Computed properties of Sn3Pb2Si (P3m1)

This crystal was derived from Sn3Ge2Si (P3m1; itself made from Ge by substitution) by replacing Ge by Pb.

How was it computed?
We optimised the atoms and lattice with plane-wave PBEsol in VASP, keeping the symmetry. For comparison we relaxed it with the machine-learned potential MACE-MPA-0.

Computing times, on virtual CPUs of a shared server
Method | k-points | One run
PBEsol (VASP) | 9×9×3 | 2.4 min on 1 CPU
MACE-MPA-0 | n/a | under 1 s on 1 CPU
One run is the wall time to compute the 6-atom cell from scratch, at fixed geometry with those k-points, plus any analysis of its bands, orbitals and charges, which differs between methods.

The density of states is a broadened average over interpolated bands, and can be 20% or more from the value at the Fermi level itself.

Where are the atoms?
The crystal is trigonal (P3m1). Its primitive cell in extended XYZ format, in Å:
6
Lattice="2.2849 -3.9576 0 -4.5698 0 0 0 0 -11.3318" pbc="T T T"
Si 0 -2.638 -3.697
Pb -2.285 -1.319 -4.502
Pb -2.285 -1.319 -7.489
Sn 0 0 -0.099
Sn 0 -2.638 -1.099
Sn 0 0 -8.611

What is known of its stability?
At 0 K, MACE-MPA-0 finds no imaginary vibration in a supercell of 24 atoms. In PBEsol it is unstable against its elements.

What does the calculation predict?
Formation energy (eV/atom): PBEsol gives 0.218, MACE-MPA-0 gives 0.202
Volume per atom (Å³): PBEsol gives 34.16, MACE-MPA-0 gives 34.97
Bulk modulus (GPa): MACE-MPA-0 gives 36
Density of states at E_F (states/eV per atom): PBEsol gives 0.16

It has no band gap in PBEsol, and the states at the Fermi level are mainly Sn p and Pb p.